Cubic CdPd2 from first principles

This crystal was modelled from CaPd2 (Fd-3m) by replacing Ca by Cd.

How was it computed?
VASP relaxed the cell in r2SCAN, with PBE PAW potentials (Pd, Cd), a 450 eV cutoff, Gaussian smearing of 0.1 eV. A copy was also relaxed with the machine-learned potential PET-MAD-S 1.6.

Computing times, on virtual CPUs of a shared server
Method | k-points | One run
r2SCAN (VASP) | 9×9×9 | not given
r2SCAN (GPAW) | 9×9×9 | 9.2 min on 8 CPUs
PET-MAD-S 1.6 | n/a | under 1 s on 1 CPU
One run is the wall time to compute the 6-atom cell from scratch, at fixed geometry with those k-points, plus any analysis of its bands, orbitals and charges, which differs between methods.

A machine-learned potential finds that this structure, once disturbed, distorts and gains at least 119 meV per atom. The density of states is a broadened average over interpolated bands, and can be 20% or more from the value at the Fermi level itself. r2SCAN: This metal's shear constants change too much with the k-mesh or smearing to give.

Where are the atoms?
The crystal is cubic (Fd-3m). Its primitive cell in POSCAR format:
CdPd2
1.0
0 3.7231 3.7231
3.7231 0 3.7231
3.7231 3.7231 0
Cd Pd
2 4
Direct
0.25 0.25 0.25
0 0 0
0.625 0.125 0.625
0.625 0.625 0.125
0.125 0.625 0.625
0.625 0.625 0.625

What is known of its stability?
At 0 K, r2SCAN finds it unstable, with imaginary vibration at the zone centre (down to 43i cm⁻¹).

What does the calculation predict?
Property | r2SCAN | PET-MAD-S 1.6
Formation energy (eV/atom) | −0.181 | −0.226
Volume per atom (Å³) | 17.20 | 17.16
Bulk modulus (GPa) | 136 | 121
Density of states at E_F (states/eV per atom) | 0.56 | n/a
Highest phonon at Γ (cm⁻¹) | 309 | 313

It has no band gap in r2SCAN, and the states at the Fermi level are mainly Pd d. With 12×12×12 k-points in place of 9×9×9, r2SCAN gives a density of states at E_F of 0.63 states/eV per atom.